Crystal record: Rb2CdSnIBr5 (Pmmm)

This crystal was built from Cs2PbSnBr6 (P4/mmm; itself made from CsPbBr3 by substitution) by replacing 16.7% of the Br by I in an ordered pattern, then replacing Cs by Rb, then replacing Pb by Cd.

We optimised the atoms and lattice with plane-wave PBEsol in GPAW, keeping the symmetry. For comparison we relaxed it with the machine-learned potential PET-OMat-S.

Computing times, on virtual CPUs of a shared server
Method | k-points | One run
PBEsol (GPAW) | 6×6×3 | 2.8 min on 4 CPUs
r2SCAN (VASP) | 6×6×3 | not given
PET-OMat-S | n/a | under 1 s on 1 CPU
One run is the wall time to compute the 10-atom cell from scratch, at fixed geometry with those k-points, plus any analysis of its bands, orbitals and charges, which differs between methods.

A machine-learned potential finds that this structure, once disturbed, distorts and gains at least 28 meV per atom. The density of states is a broadened average over interpolated bands, and can be 20% or more from the value at the Fermi level itself. The formation energy's elemental references include the Br2 molecule and the I2 molecule.

Orthorhombic, Pmmm (No. 47), with a = 5.642 Å, b = 5.787 Å, c = 11.165 Å
I 1d (1/2, 0, 1/2)
Br 2t (1/2, 1/2, 0.2571), 1g (0, 1/2, 1/2), 1b (1/2, 0, 0), 1e (0, 1/2, 0)
Sn 1f (1/2, 1/2, 0)
Rb 2q (0, 0, 0.2572)
Cd 1h (1/2, 1/2, 1/2)

Property | PBEsol | PET-OMat-S
Formation energy (eV/atom) | −1.271 | −1.267
Volume per atom (Å³) | 36.45 | 39.07
Density of states at E_F (states/eV per atom) | 0.04 | n/a

It has no band gap in PBEsol, and the states at the Fermi level are mainly Br p and Cd s.

At 0 K, PET-OMat-S finds it unstable, with imaginary vibration at the zone centre (down to 29i cm⁻¹).